Trigonal Cd2Sc2O5 from first principles

This crystal was derived from Cd2In2O5 (R3m) by replacing In by Sc.

How was it computed?
Our DFT code relaxed the cell in r2SCAN, with our DFT code's soft PAW datasets, plane waves to 500 eV, Gaussian smearing of 0.1 eV. A copy was also relaxed with the hybrid HSE06 (our DFT code) and PBEsol (our DFT code).

Computing times, on virtual CPUs of a shared AMD EPYC server
Method | k-points | One run
r2SCAN (our DFT code) | 10×10×10 | 2.9 min on 1 CPU
PBEsol (our DFT code) | 10×10×10 | 96 s on 1 CPU
LAK (VASP) | 10×10×10 | not given
SCAN+rVV10 (VASP) | 10×10×10 | not given
HSE06 (our DFT code) | 5×5×5 | 64 s on 2 CPUs
One run is the wall time to compute the 9-atom cell from scratch, at fixed geometry with those k-points, plus any analysis of its bands, orbitals and charges, which differs between methods. Semilocal runs correct the energies, forces and stresses of HSE06 (our DFT code) for a coarse k-mesh, and a single run's time leaves them out.

The HSE06 k-mesh is coarse, which can put its gap about 0.05 eV off.

What does the calculation predict?
Band gap (eV): r2SCAN gives 2.08, HSE06 gives 3.12, PBEsol gives 1.59
Formation energy (eV/atom): r2SCAN gives −2.571, HSE06 gives −2.441, PBEsol gives −2.372
Volume per atom (Å³): r2SCAN gives 13.94, HSE06 gives 13.91, PBEsol gives 13.76
Bulk modulus (GPa): PBEsol gives 140
Harmonic-mean electron mass (m_e): r2SCAN gives 0.349, HSE06 gives 0.367
Harmonic-mean hole mass (m_e): r2SCAN gives 0.96, HSE06 gives 0.98

In r2SCAN the gap is direct; the valence edge is mainly O p; the conduction edge is mainly Cd s and O s.

What is known of its stability?
At 0 K, r2SCAN finds no imaginary vibration at the zone centre.

Where are the atoms?
data_Cd2Sc2O5
_symmetry_space_group_name_H-M 'R3m'
_symmetry_Int_Tables_number 160
_cell_length_a 3.44
_cell_length_b 3.44
_cell_length_c 36.716
_cell_angle_alpha 90
_cell_angle_beta 90
_cell_angle_gamma 120
loop_
_atom_site_label
_atom_site_fract_x
_atom_site_fract_y
_atom_site_fract_z
O1 0 0 0.92
O2 0 0 0.7794
O3 0 0 0.644
O4 0 0 0.5293
O5 0 0 0.0608
Cd1 0 0 0.001
Cd2 0 0 0.8392
Sc1 0 0 0.5867
Sc2 0 0 0.4202

Cd has 4 O at 2.16 to 2.19 Å.